Relaxed structures: MnBi2P2I2

Biaxial strain was applied to MnBi2P2I2 in the (0001) plane. Positive strain is tensile. Indices refer to the conventional cell of the ordered crystal (R-3m). The atoms and the rest of the lattice relaxed, so that the only stress is the imposed one.

MnBi2P2I2 (R-3m), -0.5% biaxial strain in the (0001) plane, spin-polarized, relaxed in rev-vdW-DF2 (VASP):
{"group": "R-3m", "cell": {"a": 4.028, "c": 41.066}, "sites": [["Bi", "6c", 0, 0, 0.4049], ["I", "6c", 0, 0, 0.1265], ["Mn", "3a", 0, 0, 0], ["P", "6c", 0, 0, 0.3011]]}

MnBi2P2I2 (R-3m), -1% biaxial strain in the (0001) plane, spin-polarized, relaxed in rev-vdW-DF2 (VASP):
{"group": "R-3m", "cell": {"a": 4.007, "c": 41.231}, "sites": [["Bi", "6c", 0, 0, 0.4051], ["I", "6c", 0, 0, 0.1265], ["Mn", "3a", 0, 0, 0], ["P", "6c", 0, 0, 0.3011]]}

MnBi2P2I2 (R-3m), -1.5% biaxial strain in the (0001) plane, spin-polarized, relaxed in rev-vdW-DF2 (VASP):
{"group": "R-3m", "cell": {"a": 3.987, "c": 41.364}, "sites": [["Bi", "6c", 0, 0, 0.4051], ["I", "6c", 0, 0, 0.1267], ["Mn", "3a", 0, 0, 0], ["P", "6c", 0, 0, 0.3011]]}

MnBi2P2I2 (R-3m), -1.5% biaxial strain in the (0001) plane, other dimensions held, spin-polarized, relaxed in rev-vdW-DF2 (VASP):
{"group": "R-3m", "cell": {"a": 3.987, "c": 40.944}, "sites": [["Bi", "6c", 0, 0, 0.4055], ["I", "6c", 0, 0, 0.1274], ["Mn", "3a", 0, 0, 0], ["P", "6c", 0, 0, 0.301]]}
